Relaxed structures: BaSrTi2O6

Biaxial strain was applied to BaSrTi2O6 in the (010) plane. Positive strain is tensile. Indices refer to the conventional cell of the ordered crystal (Amm2). On the cubic axes of the simpler crystal in which Sr and Ba aren't told apart, (010) is of the type {110}. The atoms and the rest of the lattice relaxed, so that the only stress is the imposed one.

BaSrTi2O6 (Amm2), -1% biaxial strain in the (010) plane, relaxed in PBEsol (Quantum ESPRESSO):
{"group": "Amm2", "cell": {"a": 7.768, "b": 5.616, "c": 5.545}, "sites": [["Ba", "2a", 0, 0, 0.0003], ["O", "2a", 0, 0, 0.4912], ["O", "2b", 0.5, 0, 0.4849], ["O", "8f", 0.2585, 0.2482, 0.7397], ["Sr", "2b", 0.5, 0, 0.0057], ["Ti", "4c", 0.2547, 0, 0.5096]]}

BaSrTi2O6 (Amm2), -0.5% biaxial strain in the (010) plane, relaxed in PBEsol (Quantum ESPRESSO):
{"group": "Amm2", "cell": {"a": 7.807, "b": 5.602, "c": 5.573}, "sites": [["Ba", "2a", 0, 0, 0.0007], ["O", "2a", 0, 0, 0.4912], ["O", "2b", 0.5, 0, 0.4845], ["O", "8f", 0.2584, 0.2483, 0.7389], ["Sr", "2b", 0.5, 0, 0.0069], ["Ti", "4c", 0.2548, 0, 0.5105]]}

BaSrTi2O6 (Amm2), +0.5% biaxial strain in the (010) plane, relaxed in PBEsol (Quantum ESPRESSO):
{"group": "Amm2", "cell": {"a": 7.885, "b": 5.574, "c": 5.629}, "sites": [["Ba", "2a", 0, 0, 0.0016], ["O", "2a", 0, 0, 0.4911], ["O", "2b", 0.5, 0, 0.4839], ["O", "8f", 0.2584, 0.2484, 0.7372], ["Sr", "2b", 0.5, 0, 0.0098], ["Ti", "4c", 0.255, 0, 0.5123]]}

BaSrTi2O6 (Amm2), +1% biaxial strain in the (010) plane, relaxed in PBEsol (Quantum ESPRESSO):
{"group": "Amm2", "cell": {"a": 7.924, "b": 5.561, "c": 5.657}, "sites": [["Ba", "2a", 0, 0, 0.002], ["O", "2a", 0, 0, 0.4911], ["O", "2b", 0.5, 0, 0.4836], ["O", "8f", 0.2583, 0.2485, 0.7363], ["Sr", "2b", 0.5, 0, 0.0114], ["Ti", "4c", 0.2552, 0, 0.5132]]}

BaSrTi2O6 (Amm2), +1% biaxial strain in the (010) plane, other dimensions held, relaxed in PBEsol (Quantum ESPRESSO):
{"group": "Amm2", "cell": {"a": 7.924, "b": 5.587, "c": 5.657}, "sites": [["Ba", "2a", 0, 0, 0.0024], ["O", "2a", 0, 0, 0.4908], ["O", "2b", 0.5, 0, 0.4829], ["O", "8f", 0.2583, 0.2481, 0.7359], ["Sr", "2b", 0.5, 0, 0.012], ["Ti", "4c", 0.2552, 0, 0.514]]}
